Relaxed structures: TiMoAg2Al4

In TiMoAg2Al4, one Mo atom in 4 was replaced by Ta or W. All runs used one cell of 32 atoms, in which the atoms and the lattice relaxed.

TiMoAg2Al4 (P4/mmm), spin-polarized, relaxed in PBEsol (GPAW):
{"group": "P4/mmm", "cell": {"a": 4.436, "c": 6.315}, "sites": [["Ag", "1b", 0, 0, 0.5], ["Ag", "1c", 0.5, 0.5, 0], ["Al", "4i", 0, 0.5, 0.2379], ["Mo", "1a", 0, 0, 0], ["Ti", "1d", 0.5, 0.5, 0.5]]}

Ta substituting for Mo in TiMoAg2Al4 (P4/mmm), 1 in 4, spin-polarized, relaxed in PBEsol (GPAW):
{"group": "I4/mmm", "cell": {"a": 8.943, "c": 12.542}, "sites": [["Ag", "4d", 0, 0.5, 0.25], ["Ag", "4e", 0, 0, 0.251], ["Ag", "8h", 0.2487, 0.2487, 0.5], ["Al", "16n", 0, 0.2493, 0.3808], ["Al", "16n", 0, 0.2551, 0.1203], ["Mo", "2b", 0, 0, 0.5], ["Mo", "4c", 0, 0.5, 0], ["Ta", "2a", 0, 0, 0], ["Ti", "8f", 0.25, 0.25, 0.25]]}

W substituting for Mo in TiMoAg2Al4 (P4/mmm), 1 in 4, spin-polarized, relaxed in PBEsol (GPAW):
{"group": "I4/mmm", "cell": {"a": 8.885, "c": 12.622}, "sites": [["Ag", "4d", 0, 0.5, 0.25], ["Ag", "4e", 0, 0, 0.2509], ["Ag", "8h", 0.2492, 0.2492, 0.5], ["Al", "16n", 0, 0.2494, 0.1187], ["Al", "16n", 0, 0.2502, 0.3811], ["Mo", "2b", 0, 0, 0.5], ["Mo", "4c", 0, 0.5, 0], ["Ti", "8f", 0.25, 0.25, 0.25], ["W", "2a", 0, 0, 0]]}
